MgLaAg2Cu2 (P-3m1)

This crystal was derived from MgLaAu2Zn2 (P-3m1) by replacing Au by Ag, then replacing Zn by Cu.

Structure relaxed by r2SCAN in our DFT code. Relaxed separately: the hybrid HSE06 (our DFT code), PBEsol (our DFT code) and the machine-learned potential PET-MAD-S 1.6.

Computing times, on virtual CPUs of a shared AMD EPYC server
Method | k-points | One run
r2SCAN (our DFT code) | 10×10×6 | 59 s on 1 CPU
PBEsol (our DFT code) | 10×10×6 | 42 s on 1 CPU
r2SCAN+D3(BJ) (our DFT code) | 10×10×6 | 46 s on 1 CPU
HSE06 (our DFT code) | 8×8×5 | 55 s on 6 CPUs
PET-MAD-S 1.6 | n/a | under 1 s on 1 CPU
One run is the wall time to compute the 6-atom cell from scratch, at fixed geometry with those k-points, plus any analysis of its bands, orbitals and charges, which differs between methods.

HSE06 tends to make a metal's bands too wide and its moments too large, so a GGA is often nearer to measurement. The density of states is a broadened average over interpolated bands, and can be 20% or more from the value at the Fermi level itself.

data_MgLaAg2Cu2
_symmetry_space_group_name_H-M 'P-3m1'
_symmetry_Int_Tables_number 164
_cell_length_a 4.466
_cell_length_b 4.466
_cell_length_c 6.883
_cell_angle_alpha 90
_cell_angle_beta 90
_cell_angle_gamma 120
loop_
_atom_site_label
_atom_site_fract_x
_atom_site_fract_y
_atom_site_fract_z
Mg1 0 0 0.5
Cu1 0.6667 0.3333 0.2941
La1 0 0 0
Ag1 0.3333 0.6667 0.3104

Property | r2SCAN | HSE06 | PBEsol | PET-MAD-S 1.6
Formation energy (eV/atom) | −0.135 | −0.163 | −0.130 | −0.137
Volume per atom (Å³) | 19.81 | 20.28 | 19.20 | 19.54
Bulk modulus (GPa) | n/a | 66 | 79 | 74
Density of states at E_F (states/eV per atom) | 0.39 | 0.31 | 0.40 | n/a
Shear modulus (GPa) | n/a | n/a | 27 | 24
Debye temperature from elasticity (K) | n/a | n/a | 241 | 227
Highest phonon at Γ (cm⁻¹) | 218 | 219 | 228 | 214

It has no band gap in r2SCAN. It has none in HSE06 either. Local-orbital optB88-vdW in the program CP2K has no result, as it failed a test of convergence.

At 0 K, r2SCAN finds no imaginary vibration at the zone centre.